Computed properties of CrPt6Cu (Fm-3m)

The starting structure is a calculated one, made by putting other elements into a structure from the Materials Project or the Crystallography Open Database and relaxing it with the learned potential PET-OMat.

VASP relaxed the cell in PBEsol, with PBE PAW potentials (Cr_pv, Cu, Pt), a 500 eV cutoff, Gaussian smearing of 0.1 eV. That geometry also served for r2SCAN (GPAW). A copy was also relaxed with the machine-learned potential PET-OMat-S.

Computing times, on virtual CPUs of a shared Intel Xeon server
Method | k-points | One run
PBEsol (VASP) | 8×8×8 | not given
r2SCAN (GPAW) | 8×8×8 | 3.7 min on 8 CPUs
MGGAC (VASP) | 8×8×8 | not given
PET-OMat-S | n/a | under 1 s on 1 CPU
PBEsol+DMFT (w2dynamics) | 14×14×14 | not given
One run is the wall time to compute the 8-atom cell from scratch, at fixed geometry with those k-points, plus any analysis of its bands, orbitals and charges, which differs between methods. DMFT's k-points and times are for primitive cells, which can have fewer atoms, and one run covers its bands and all the iterations of its loop.

Bulk CrPt6Cu was computed with parallel spins. At its relaxed geometry under PBEsol, the lower of two antiparallel starts ends about 85 meV per magnetic atom higher, and no other order was tried.

The crystal is cubic (Fm-3m). Its primitive cell in fractional coordinates:
a, b, c = 5.44, 5.44, 5.44 Å; α, β, γ = 60°, 60°, 60°
Cr 0 0 0
Cu 0.5 0.5 0.5
Pt 0.5 0 0
Pt 0.5 0 0.5
Pt 0 0.5 0.5
Pt 0 0.5 0
Pt 0.5 0.5 0
Pt 0 0 0.5

Property | Method and value
Formation energy (eV/atom) | PBEsol gives −0.165, PET-OMat-S gives −0.183
Spin moment per atom (μB) | PBEsol gives 0.26, r2SCAN gives 0.37
Volume per atom (Å³) | PBEsol gives 14.23, PET-OMat-S gives 14.71
Bulk modulus (GPa) | PBEsol gives 262, PET-OMat-S gives 211

It has no band gap in PBEsol, and the states at the Fermi level are mainly Pt d and Cr d. In Quantum ESPRESSO, PBEsol converged to another spin state. The hybrid HSE06 in the program VASP has no result, as it failed a test of convergence. The hybrid HSE12 in the program VASP has no result, as it failed a test of convergence. Dynamical mean-field theory (PBEsol+DMFT in w2dynamics; U = 4.5 eV and J = 0.7 eV on Cr d) describes the paramagnet at 600 K. Such results depend on U and J. The paramagnet is a metal whose carriers scatter off the localised d electrons of Cr, so no mass enhancement is given. It has unscreened d moments of up to 3.5 μB.

A sample of this composition has been made, with a cell that fits Pm-3m (quoted by Takahashi et al., 2008).

At 0 K, PET-OMat-S finds no imaginary vibration in a supercell of 64 atoms.